Relaxed structures: MgZn4O5

One point defect at a time was put into MgZn4O5: O vacancy (site 2 of 5); Mg-on-Zn antisite (site 1 of 4). The perfect cell has 30 atoms. Its lattice was held, and the atoms relaxed.

MgZn4O5 (Cm), relaxed in PBE (VASP):
{"group": "Cm", "cell": {"a": 10.836, "b": 3.276, "c": 8.0, "beta": 119.64}, "sites": [["Mg", "2a", 0.1007, 0.5, 0.4019], ["O", "2a", 0.1001, 0.5, 0.153], ["O", "2a", 0.1976, 0, 0.5466], ["O", "2a", 0.3002, 0.5, 0.9499], ["O", "2a", 0.4017, 0, 0.3503], ["O", "2a", 0.4998, 0.5, 0.7495], ["Zn", "2a", 0.0014, 0, 0.0006], ["Zn", "2a", 0.2007, 0, 0.799], ["Zn", "2a", 0.2995, 0.5, 0.2002], ["Zn", "2a", 0.3983, 0, 0.5991]]}

A neutral O vacancy (site 2 of 5) in MgZn4O5 (Cm), 30-atom cell, relaxed in PBE (VASP):
29
Lattice="5.4182 -4.9145 -0.006 5.4182 4.9145 -0.006 -3.9482 0 6.958" pbc="T T T"
Zn 5.364 1.638 0.027
O 7.361 1.638 0.338
O 7.392 -1.657 0.35
O 1.974 0.019 0.356
Zn 2.471 -1.639 1.381
Zn 7.89 0 1.375
Zn 2.27 1.638 1.577
O 4.449 -4.893 1.738
O 4.449 -1.66 1.738
O 4.332 1.638 1.753
Zn 5.191 -3.276 2.76
Zn 4.911 0 2.768
Zn 4.911 3.276 2.768
O 1.472 -1.648 3.131
O 6.891 0.01 3.125
Mg 2.008 -3.276 4.124
Mg 1.961 -0.058 4.167
Mg 1.961 3.335 4.167
O 3.987 -3.276 4.441
O 3.899 0 4.513
O 3.899 3.277 4.513
Zn 4.427 -1.663 5.56
Zn -0.991 0.024 5.566
Zn 4.432 1.638 5.56
O 1.002 -3.276 5.854
O 0.989 0.007 5.879
O 0.989 3.269 5.879
Zn 1.466 -4.906 6.946
Zn 1.466 -1.647 6.946

A neutral Mg-on-Zn antisite (site 1 of 4) in MgZn4O5 (Cm), 30-atom cell, relaxed in PBE (VASP):
30
Lattice="5.4182 -4.9145 -0.006 5.4182 4.9145 -0.006 -3.9482 0 6.958" pbc="T T T"
Mg 10.822 0 -0.003
O 7.387 -1.638 0.339
O 1.946 0 0.345
O 7.387 1.638 0.339
Zn 2.454 -1.633 1.391
Zn 7.869 0 1.395
Zn 2.454 1.633 1.391
O 4.433 -1.64 1.734
O -0.984 0 1.734
O 4.433 1.64 1.734
Zn 4.93 -3.282 2.785
Zn 4.937 0 2.779
Zn 4.93 3.282 2.785
O 1.484 -1.635 3.148
O 6.904 0 3.148
O 1.484 1.635 3.148
Mg 1.96 -3.27 4.157
Mg 1.966 0 4.157
Mg 1.96 3.27 4.157
O 3.916 -3.276 4.516
O 3.921 0 4.512
O 3.916 3.276 4.516
Zn 4.444 -1.64 5.556
Zn -0.988 0 5.571
Zn 4.444 1.64 5.556
O 0.999 -3.297 5.898
O 0.987 0 5.888
O 0.999 3.297 5.898
Zn 1.458 -1.643 6.939
Zn 1.458 1.643 6.939
